Relaxed structures: In3Ga4AlP8

One point defect at a time was put into In3Ga4AlP8: P vacancy (site 8 of 8); In vacancy (site 1 of 3). The perfect cell has 32 atoms. Its lattice was held, and the atoms relaxed.

In3Ga4AlP8 (Pm), relaxed in PBE:
{"group": "Pm", "cell": {"a": 6.961, "b": 4.007, "c": 13.299, "beta": 99.9}, "sites": [["Al", "1a", 0.7562, 0, 0.2519], ["Ga", "1a", 0.2441, 0, 0.748], ["Ga", "1a", 0.996, 0, 0.9944], ["Ga", "1b", 0.7541, 0.5, 0.7523], ["Ga", "1b", 0.9994, 0.5, 0.5023], ["In", "1a", 0.5064, 0, 0.5047], ["In", "1b", 0.2445, 0.5, 0.2477], ["In", "1b", 0.5018, 0.5, 0.999], ["P", "1a", 0.0423, 0, 0.1764], ["P", "1a", 0.2945, 0, 0.9308], ["P", "1a", 0.5668, 0, 0.7001], ["P", "1a", 0.8289, 0, 0.4357], ["P", "1b", 0.0596, 0.5, 0.686], ["P", "1b", 0.2989, 0.5, 0.4416], ["P", "1b", 0.5811, 0.5, 0.1956], ["P", "1b", 0.8255, 0.5, 0.9334]]}

A neutral P vacancy (site 8 of 8) in In3Ga4AlP8 (Pm), 32-atom cell, relaxed in PBE:
31
Lattice="0 -8.0144 0 6.9608 -4.0072 0.0089 -2.3035 4.0072 13.0982" pbc="T T T"
In 3.562 -10.018 0.016
Ga 6.898 -7.844 0.048
Ga 6.898 -4.178 0.048
In 2.941 -6.011 0.312
P 4.713 -7.929 0.906
P 4.713 -4.092 0.906
P 1.142 -2.004 0.896
Ga 1.275 -6.011 3.045
Ga 4.752 -8.039 3.292
Ga 4.752 -3.983 3.292
Ga 1.184 -2.004 3.276
P 2.389 -8.017 3.893
P 2.389 -4.005 3.893
P 5.941 -10.018 4.051
P 5.861 -6.011 4.12
In 2.316 -8.007 6.464
Ga -1.1 -6.011 6.496
In 2.316 -4.015 6.464
Ga -1.111 -2.004 6.516
P 3.619 -6.011 7.314
P 3.611 -2.004 7.297
P -0.08 -4.005 7.396
P -0.08 -0.002 7.396
Al -0.022 -3.991 9.817
Al -0.022 -0.016 9.817
In 3.506 -6.011 9.859
In 3.424 -2.004 9.889
P 1.053 -6.011 10.546
P 0.982 -2.004 10.706
P 4.752 -8.025 10.791
P 4.752 -3.997 10.791

A neutral In vacancy (site 1 of 3) in In3Ga4AlP8 (Pm), 32-atom cell, relaxed in PBE:
31
Lattice="0 -8.0144 0 6.9608 -4.0072 0.0089 -2.3035 4.0072 13.0982" pbc="T T T"
Ga 0.045 -7.998 0.016
Ga 0.045 -4.023 0.016
P 4.776 -8.018 0.889
P 1.09 -6.011 0.876
P 4.776 -4.004 0.889
P 1.074 -2.004 0.881
Ga 4.678 -8.018 3.293
Ga 1.151 -6.011 3.255
Ga 4.678 -4.004 3.293
Ga 1.12 -2.004 3.282
P 2.332 -8.011 3.958
P 2.332 -4.011 3.958
P 5.826 -10.018 4.111
P 5.785 -6.011 4.137
Ga -1.145 -6.011 6.521
In 2.343 -7.934 6.55
Ga 5.706 -6.011 6.577
In 2.343 -4.087 6.55
P -0.103 -3.992 7.347
P 3.596 -2.004 7.316
P -0.103 -0.015 7.347
P 3.586 -6.011 7.646
Al -0.046 -3.946 9.742
Al -0.046 -0.061 9.742
In 3.608 -2.004 9.867
P 0.863 -6.011 10.529
P 1.122 -2.004 10.517
P 4.75 -7.875 10.747
P 4.75 -4.146 10.747
In 1.184 -6.011 13.064
In 1.182 -2.004 13.09
